Relaxed structures: SrMg2Y

One point defect at a time was put into SrMg2Y: Sr vacancy; Y-on-Sr antisite. The perfect cell has 32 atoms. Its lattice was held, and the atoms relaxed.

SrMg2Y (P4/mmm), relaxed in r2SCAN:
{"group": "P4/mmm", "cell": {"a": 3.997, "c": 8.0}, "sites": [["Mg", "2h", 0.5, 0.5, 0.2855], ["Sr", "1a", 0, 0, 0], ["Y", "1b", 0, 0, 0.5]]}

A neutral Sr vacancy in SrMg2Y (P4/mmm), 32-atom cell, relaxed in r2SCAN:
{"group": "I4/mmm", "cell": {"a": 11.305, "c": 16.001}, "sites": [["Mg", "16n", 0, 0.2445, 0.1447], ["Mg", "16n", 0, 0.2503, 0.3597], ["Sr", "2b", 0, 0, 0.5], ["Sr", "4c", 0, 0.5, 0], ["Sr", "8h", 0.2433, 0.2433, 0], ["Y", "4d", 0, 0.5, 0.25], ["Y", "4e", 0, 0, 0.2542], ["Y", "8f", 0.25, 0.25, 0.25]]}

A neutral Sr vacancy in SrMg2Y (P4/mmm), 32-atom cell, relaxed in PBEsol:
{"group": "I4/mmm", "cell": {"a": 11.149, "c": 15.708}, "sites": [["Mg", "16n", 0, 0.2433, 0.1423], ["Mg", "16n", 0, 0.2504, 0.3606], ["Sr", "2b", 0, 0, 0.5], ["Sr", "4c", 0, 0.5, 0], ["Sr", "8h", 0.2448, 0.2448, 0], ["Y", "4d", 0, 0.5, 0.25], ["Y", "4e", 0, 0, 0.2548], ["Y", "8f", 0.25, 0.25, 0.25]]}

A neutral Y-on-Sr antisite in SrMg2Y (P4/mmm), 32-atom cell, relaxed in r2SCAN:
{"group": "I4/mmm", "cell": {"a": 11.305, "c": 16.001}, "sites": [["Mg", "16n", 0, 0.2446, 0.1378], ["Mg", "16n", 0, 0.2484, 0.3571], ["Sr", "2b", 0, 0, 0.5], ["Sr", "4c", 0, 0.5, 0], ["Sr", "8h", 0.2482, 0.2482, 0], ["Y", "2a", 0, 0, 0], ["Y", "4d", 0, 0.5, 0.25], ["Y", "4e", 0, 0, 0.2461], ["Y", "8f", 0.25, 0.25, 0.25]]}

A neutral Y-on-Sr antisite in SrMg2Y (P4/mmm), 32-atom cell, relaxed in PBEsol:
{"group": "I4/mmm", "cell": {"a": 11.149, "c": 15.708}, "sites": [["Mg", "16n", 0, 0.2444, 0.1368], ["Mg", "16n", 0, 0.2486, 0.3581], ["Sr", "2b", 0, 0, 0.5], ["Sr", "4c", 0, 0.5, 0], ["Sr", "8h", 0.2483, 0.2483, 0], ["Y", "2a", 0, 0, 0], ["Y", "4d", 0, 0.5, 0.25], ["Y", "4e", 0, 0, 0.2464], ["Y", "8f", 0.25, 0.25, 0.25]]}
